Relaxed structures: SnI4

In SnI4, every I atom was replaced by Cl or Br. Each began in the structure of SnI4, and the atoms and the lattice relaxed within its symmetry.

SnI4 (P-43m), relaxed in r2SCAN+D3(BJ) (VASP):
{"group": "P-43m", "cell": {"a": 6.155}, "sites": [["I", "4e", 0.2518, 0.2518, 0.2518], ["Sn", "1a", 0, 0, 0]]}

SnI4 (P-43m), relaxed in rev-vdW-DF2 (Quantum ESPRESSO):
{"group": "P-43m", "cell": {"a": 6.119}, "sites": [["I", "4e", 0.2561, 0.2561, 0.2561], ["Sn", "1a", 0, 0, 0]]}

SnI4 (P-43m), relaxed in LDA (GPAW):
{"group": "P-43m", "cell": {"a": 5.855}, "sites": [["I", "4e", 0.2639, 0.2639, 0.2639], ["Sn", "1a", 0, 0, 0]]}

SnCl4 (P-43m), relaxed in r2SCAN+D3(BJ) (VASP):
{"group": "P-43m", "cell": {"a": 5.311}, "sites": [["Cl", "4e", 0.2498, 0.2498, 0.2498], ["Sn", "1a", 0, 0, 0]]}

SnCl4 (P-43m), relaxed in rev-vdW-DF2 (Quantum ESPRESSO):
{"group": "P-43m", "cell": {"a": 5.35}, "sites": [["Cl", "4e", 0.2506, 0.2506, 0.2506], ["Sn", "1a", 0, 0, 0]]}

SnCl4 (P-43m), relaxed in LDA (GPAW):
{"group": "P-43m", "cell": {"a": 5.088}, "sites": [["Cl", "4e", 0.2595, 0.2595, 0.2595], ["Sn", "1a", 0, 0, 0]]}

SnBr4 (P-43m), relaxed in r2SCAN+D3(BJ) (VASP):
{"group": "P-43m", "cell": {"a": 5.669}, "sites": [["Br", "4e", 0.2501, 0.2501, 0.2501], ["Sn", "1a", 0, 0, 0]]}

SnBr4 (P-43m), relaxed in rev-vdW-DF2 (Quantum ESPRESSO):
{"group": "P-43m", "cell": {"a": 5.67}, "sites": [["Br", "4e", 0.2528, 0.2528, 0.2528], ["Sn", "1a", 0, 0, 0]]}

SnBr4 (P-43m), relaxed in LDA (GPAW):
{"group": "P-43m", "cell": {"a": 5.421}, "sites": [["Br", "4e", 0.2605, 0.2605, 0.2605], ["Sn", "1a", 0, 0, 0]]}
